Relaxed structures: MgZnSi2O6

In MgZnSi2O6, one Mg atom in 4 was replaced by In or Bi. All runs used one cell of 40 atoms, in which the atoms and the lattice relaxed.

In substituting for Mg in MgZnSi2O6 (R3), 1 in 4, spin-polarized, relaxed in PBEsol (VASP):
{"group": "R3", "cell": {"a": 9.573, "c": 14.072}, "sites": [["In", "3a", 0, 0, 0.3636], ["Mg", "9b", 0.0021, 0.5007, 0.3621], ["O", "9b", 0.003, 0.6911, 0.5764], ["O", "9b", 0.0052, 0.1934, 0.5743], ["O", "9b", 0.016, 0.1618, 0.2321], ["O", "9b", 0.0231, 0.8506, 0.0927], ["O", "9b", 0.0239, 0.3548, 0.0965], ["O", "9b", 0.1385, 0.6696, 0.1007], ["O", "9b", 0.16, 0.1448, 0.7657], ["O", "9b", 0.1716, 0.0277, 0.9083], ["Si", "3a", 0, 0, 0.1524], ["Si", "3a", 0, 0, 0.8397], ["Si", "9b", 0.0012, 0.5002, 0.839], ["Si", "9b", 0.1686, 0.8313, 0.4959], ["Zn", "3a", 0, 0, 0.6285], ["Zn", "9b", 0.0026, 0.5007, 0.6281]]}

Bi substituting for Mg in MgZnSi2O6 (R3), 1 in 4, relaxed in PBEsol (VASP):
{"group": "R3", "cell": {"a": 9.584, "c": 14.522}, "sites": [["Bi", "3a", 0, 0, 0.3569], ["Mg", "9b", 0.0052, 0.5, 0.3646], ["O", "9b", 0.0017, 0.3092, 0.4332], ["O", "9b", 0.0056, 0.1967, 0.5763], ["O", "9b", 0.0117, 0.1603, 0.2241], ["O", "9b", 0.0237, 0.6682, 0.2436], ["O", "9b", 0.025, 0.8502, 0.0904], ["O", "9b", 0.1409, 0.6685, 0.1087], ["O", "9b", 0.1611, 0.1476, 0.7701], ["O", "9b", 0.1711, 0.031, 0.9086], ["Si", "3a", 0, 0, 0.1459], ["Si", "3a", 0, 0, 0.8386], ["Si", "9b", 0.0016, 0.4985, 0.8379], ["Si", "9b", 0.1674, 0.8293, 0.4999], ["Zn", "3a", 0, 0, 0.6191], ["Zn", "9b", 0.008, 0.5035, 0.6224]]}
